Magnetic moments of Sr2Ni2GeO7 (P21)

The starting structure is that of Sr2Al2SiO7 (P21), with Al replaced by Ni, and Si replaced by Ge.

VASP relaxed the atoms and the lattice in PBE+U, with PBE PAW potentials (O, Ni_pv, Ge_d, Sr_sv), a 520 eV cutoff, Gaussian smearing of 0.05 eV, U = 6.2 eV on Ni d and 4×3×3 k-points along the computed cell's own vectors. r2SCAN was run once at that geometry, with no U, from the same starting spins. The spins are collinear and spin–orbit coupling is left out, so no moment has an orbital part. An atom's moment is the part within a sphere round it, so the atoms' moments needn't add up to the cell's. In a test, such moments on V to Ni lay typically 0.2 to 0.4 μB from measured ordered moments. In a test, a search of spin orders like the one below ended with antiparallel spins for three in four known antiferromagnets, and with parallel ones for seven in eight ferromagnets.

Computing times, on virtual CPUs of a shared Intel Xeon server
Method | k-points | Work | Runs | Total CPU time
PBE+U (VASP) | 4×3×3 | 1 cell of 24 atoms, relaxed | 14 | 11 h
r2SCAN (VASP) | 4×3×3 | 1 cell of 24 atoms, fixed geometry | 1 | 87 min
A total includes any relaxation, mostly from another method's geometry, and further runs for band edges, spin states, other properties or references, whose cells and meshes can differ.

The PBE+U formation energy is against the pure elements, each relaxed by the same method but with no U on Ni. It includes the fitted corrections of Wang et al. (2021) that the Materials Project uses: −0.687 eV for each O and −2.541 eV for each Ni. In a test on known compounds, such values lay typically 0.05 eV per atom from measured enthalpies, and over 0.18 in one case of ten. It doesn't show whether the crystal is stable against other compounds.

Property | Method and value
Net spin moment of the 24-atom cell | PBE+U gives 0.00 μB, r2SCAN gives 0.00 μB
Formation energy | PBE+U gives −2.060 eV/atom
Volume | PBE+U gives 14.86 Å³ per atom

In PBE+U the state given has antiparallel spins that cancel, and a gap at the computed k-points. Its spins started with sizes of 3 μB on Ni. The crystal was first relaxed from a start with parallel spins, and two other patterns of signs were then tried at that geometry. The lower lay 58 meV per atom of Ni below the first state, so it was relaxed in its turn and is the one given. The first had parallel spins, with a net moment of 12.00 μB for this cell. An order that wasn't tried may lie lower. The relaxation kept the symmetry of the atoms and their starting spins. Any distortions of under 0.02 Å were then averaged out.

The crystal is monoclinic (P21). Its 24-atom cell in JSON:
{"lattice_angstrom": [[5.3767, 0.0, 0.0285], [0.0, 8.1422, 0.0], [0.0331, 0.0, 8.1472]], "species": ["O", "O", "O", "O", "O", "O", "O", "O", "O", "O", "O", "O", "O", "O", "Ni", "Ni", "Ni", "Ni", "Ge", "Ge", "Sr", "Sr", "Sr", "Sr"], "fractional": [[0.8155, 0.9889, 0.2448], [0.1845, 0.4889, 0.7552], [0.6996, 0.6412, 0.8894], [0.3004, 0.1412, 0.1106], [0.7168, 0.3607, 0.6109], [0.2832, 0.8607, 0.3891], [0.1938, 0.5861, 0.0877], [0.8062, 0.0861, 0.9123], [0.1997, 0.4181, 0.4233], [0.8003, 0.9181, 0.5767], [0.8088, 0.6653, 0.3481], [0.1912, 0.1653, 0.6519], [0.8021, 0.3324, 0.1766], [0.1979, 0.8324, 0.8234], [0.0017, 0.4978, 0.2506], [0.9983, 0.9978, 0.7494], [0.028, 0.6443, 0.8954], [0.972, 0.1443, 0.1046], [0.0404, 0.3573, 0.6096], [0.9596, 0.8573, 0.3904], [0.4816, 0.8427, 0.0798], [0.5184, 0.3427, 0.9202], [0.4989, 0.1651, 0.405], [0.5011, 0.6651, 0.595]]}

Spin moments in μB, in the same order of atoms:
PBE+U: −0.09 −0.09 −0.30 −0.30 0.00 0.00 0.06 0.06 0.12 0.12 0.12 0.12 0.05 0.05 2.07 2.07 −2.01 −2.01 0.00 0.00 0.00 0.00 0.00 0.00
r2SCAN: −0.11 −0.11 −0.35 −0.35 0.00 0.00 0.06 0.06 0.14 0.14 0.14 0.14 0.05 0.05 1.89 1.89 −1.81 −1.81 0.00 0.00 0.00 0.00 0.00 0.00